Computed properties of FeVS2Se2 (P-6m2)

FeVS2Se2 was built from FeTaS2Se2 (P-6m2; itself made from MoS2 by substitution) by replacing Ta by V.

Our DFT code relaxed the cell in rVV10, with our DFT code's soft PAW datasets, plane waves to 420 eV, Gaussian smearing of 0.1 eV. That geometry also served for LDA (VASP).

Computing times, on virtual CPUs of a shared Intel Xeon (Granite Rapids) server
Method | k-points | One run
rVV10 (our DFT code) | 12×12×3 | 2.1 min on 1 CPU
LDA (VASP) | 12×12×3 | not given
One run is the wall time to compute the 6-atom cell from scratch, at fixed geometry with those k-points, plus any analysis of its bands, orbitals and charges, which differs between methods.

The density of states is a broadened average over interpolated bands, and can be 20% or more from the value at the Fermi level itself. The formation energy's elemental references include the S8 molecule. Bulk FeVS2Se2 was computed with parallel spins. At its relaxed geometry under rVV10, the lower of two antiparallel starts ends within 15 meV per magnetic atom, so the true order is left open. The geometry comes from the rVV10 functional, which tends to make lattice constants too large, by up to about 3%.

{"space_group": "P-6m2 (No. 187)", "abc_angstrom": [3.263, 3.263, 12.08], "angles": [90, 90, 120], "sites": [["S", "2i", 0.6667, 0.3333, 0.3781], ["Fe", "1e", 0.6667, 0.3333, 0], ["Se", "2h", 0.3333, 0.6667, 0.127], ["V", "1d", 0.3333, 0.6667, 0.5]]}

Method | Formation energy (eV/atom) | Spin moment per atom (μB) | Volume per atom (Å³) | Density of states at E_F (states/eV per atom)
rVV10 | −0.578 | 0.38 | 18.56 | 0.62
LDA | n/a | 0.28 | n/a | 0.78

It has no band gap in rVV10, and the states at the Fermi level are mainly V d and Fe d. Local-orbital PBE in the program CP2K has no result, as it didn't converge within the allowed steps.